Relaxed structures: Ge4SSe3

A uniaxial stress strained Ge4SSe3 along [001]. Positive strain is tensile. Indices refer to the conventional cell of the ordered crystal (Pm). The atoms and the rest of the lattice relaxed, so that the only stress is the imposed one.

Ge4SSe3 (Pm), -1% uniaxial strain along [001], relaxed in rev-vdW-DF2 (VASP):
{"group": "Pm", "cell": {"a": 4.39, "b": 3.836, "c": 10.772, "beta": 90.34}, "sites": [["Ge", "1a", 0.6158, 0, 0.3787], ["Ge", "1a", 0.8627, 0, 0.8817], ["Ge", "1b", 0.1092, 0.5, 0.1165], ["Ge", "1b", 0.3975, 0.5, 0.6298], ["S", "1b", 0.5032, 0.5, 0.8519], ["Se", "1a", 0.0009, 0, 0.6473], ["Se", "1a", 0.5024, 0, 0.1413], ["Se", "1b", 0.0083, 0.5, 0.3526]]}

Ge4SSe3 (Pm), -0.5% uniaxial strain along [001], relaxed in rev-vdW-DF2 (VASP):
{"group": "Pm", "cell": {"a": 4.379, "b": 3.838, "c": 10.826, "beta": 90.36}, "sites": [["Ge", "1a", 0.6153, 0, 0.3778], ["Ge", "1a", 0.8634, 0, 0.8808], ["Ge", "1b", 0.1085, 0.5, 0.1176], ["Ge", "1b", 0.3978, 0.5, 0.6305], ["S", "1b", 0.5024, 0.5, 0.8517], ["Se", "1a", 0.5034, 0, 0.1414], ["Se", "1a", 0.9998, 0, 0.6474], ["Se", "1b", 0.0093, 0.5, 0.3527]]}

Ge4SSe3 (Pm), +0.5% uniaxial strain along [001], relaxed in rev-vdW-DF2 (VASP):
{"group": "Pm", "cell": {"a": 4.362, "b": 3.841, "c": 10.935, "beta": 90.36}, "sites": [["Ge", "1a", 0.6148, 0, 0.3758], ["Ge", "1a", 0.8638, 0, 0.8792], ["Ge", "1b", 0.1081, 0.5, 0.1197], ["Ge", "1b", 0.3981, 0.5, 0.6321], ["S", "1b", 0.5007, 0.5, 0.8514], ["Se", "1a", 0.5055, 0, 0.1415], ["Se", "1a", 0.9978, 0, 0.6477], ["Se", "1b", 0.0113, 0.5, 0.3527]]}

Ge4SSe3 (Pm), +1% uniaxial strain along [001], relaxed in rev-vdW-DF2 (VASP):
{"group": "Pm", "cell": {"a": 4.357, "b": 3.843, "c": 10.989, "beta": 90.42}, "sites": [["Ge", "1a", 0.615, 0, 0.3745], ["Ge", "1a", 0.864, 0, 0.8785], ["Ge", "1b", 0.1079, 0.5, 0.1206], ["Ge", "1b", 0.3976, 0.5, 0.633], ["S", "1b", 0.5, 0.5, 0.8513], ["Se", "1a", 0.5065, 0, 0.1414], ["Se", "1a", 0.9965, 0, 0.648], ["Se", "1b", 0.0126, 0.5, 0.3527]]}

Ge4SSe3 (Pm), +1% uniaxial strain along [001], other dimensions held, relaxed in rev-vdW-DF2 (VASP):
{"group": "Pm", "cell": {"a": 4.371, "b": 3.84, "c": 10.989, "beta": 90.36}, "sites": [["Ge", "1a", 0.6153, 0, 0.3746], ["Ge", "1a", 0.8633, 0, 0.8785], ["Ge", "1b", 0.1089, 0.5, 0.1205], ["Ge", "1b", 0.397, 0.5, 0.6329], ["S", "1b", 0.5004, 0.5, 0.8512], ["Se", "1a", 0.5062, 0, 0.1415], ["Se", "1a", 0.9972, 0, 0.6481], ["Se", "1b", 0.0118, 0.5, 0.3526]]}
